Computed properties of Mn2SnAl (P4/mmm)

Mn2SnAl was derived from Mn2GaAl (P4/mmm) by replacing Ga by Sn.

PBEsol: plane-wave DFT (our DFT code), gave the structure
HSE06: hybrid DFT (our DFT code), at the PBEsol geometry
MACE-MPA-0: machine-learned potential, relaxed for itself

Computing times, on virtual CPUs of a shared AMD EPYC server
Method | k-points | One run
PBEsol (our DFT code) | 12×12×7 | 29 s on 1 CPU
HLE17 (VASP) | 12×12×7 | not given
r2SCAN (VASP) | 12×12×7 | not given
HSE06 (our DFT code) | 10×10×6 | 47 s on 6 CPUs
HSE03 (our DFT code) | 10×10×6 | 29 s on 6 CPUs
RPA@PBEsol (VASP) | n/a | not given
MACE-MPA-0 | n/a | under 1 s on 1 CPU
PBEsol+DMFT (w2dynamics) | 18×18×10 | not given
One run is the wall time to compute the 4-atom cell from scratch, at fixed geometry with those k-points, plus any analysis of its bands, orbitals and charges, which differs between methods. The RPA's time for a cell covers about twenty starts of its program, on the primitive cell and several k-meshes, which count as one run. DMFT's k-points and times are for primitive cells, which can have fewer atoms, and one run covers its bands and all the iterations of its loop.

A machine-learned potential finds that this structure, once disturbed, distorts and gains at least 57 meV per atom. The formation energy's elemental references include antiferromagnetic fcc Mn. The Fermi velocity is from interpolated bands, which at times puts it 10 to 20% too low. HSE06 tends to make a metal's bands too wide and its moments too large, so a GGA is often nearer to measurement. The density of states is a broadened average over interpolated bands, and can be 20% or more from the value at the Fermi level itself. Bulk Mn2SnAl was computed with parallel spins. At its relaxed geometry under PBEsol, the lower of two antiparallel starts ends about 30 meV per magnetic atom higher, and no other order was tried. A review of the runs doubts the formation energy from HSE06 (our DFT code), as the result may owe much to the strain of another method's geometry.

The crystal is tetragonal (P4/mmm). Its primitive cell in extended XYZ format, in Å:
4
Lattice="3.193 0 0 0 3.193 0 0 0 5.632" pbc="T T T"
Al 1.596 1.596 2.816
Mn 0 0 1.502
Mn 0 0 4.13
Sn 1.596 1.596 0

Property | PBEsol | HSE06 | MACE-MPA-0
Formation energy (eV/atom) | 0.091 | n/a | 0.003
Spin moment per atom (μB) | 1.10 | 1.72 | n/a
Volume per atom (Å³) | 14.35 | n/a | 15.65
Density of states at E_F (states/eV per atom) | 0.92 | 0.43 | n/a
Highest phonon at Γ (cm⁻¹) | 306 | n/a | 250
Mean Fermi velocity (10⁵ m/s) | 2.9 | n/a | n/a

It has no band gap in PBEsol, and the states at the Fermi level are mainly Mn d. It has none in HSE06 or HSE03 either. Dynamical mean-field theory (PBEsol+DMFT in w2dynamics; U = 6 eV and J = 0.76 eV on Mn d) describes the paramagnet at 600 K. Such results depend on U and J. The paramagnet is a bad metal, in which d electrons of Mn scatter too strongly to form quasiparticles, so it has no mass enhancement. It has unscreened d moments of up to 2.2 μB.

At 0 K, PBEsol finds it unstable against strain. In PBEsol it is unstable against its elements. The RPA's numerical error is about 5 meV per atom in a crystal with a clear gap and 15 in one without (40 in a magnetic metal), or at times three times that, so it doesn't resolve smaller differences. Its formation energies count from magnetic elements whose own energies can be 0.1 to 0.2 eV per atom off. In RPA@PBEsol (VASP), at the PBEsol geometry and so with some strain energy, this crystal's formation energy from the elements is 0.043 eV/atom.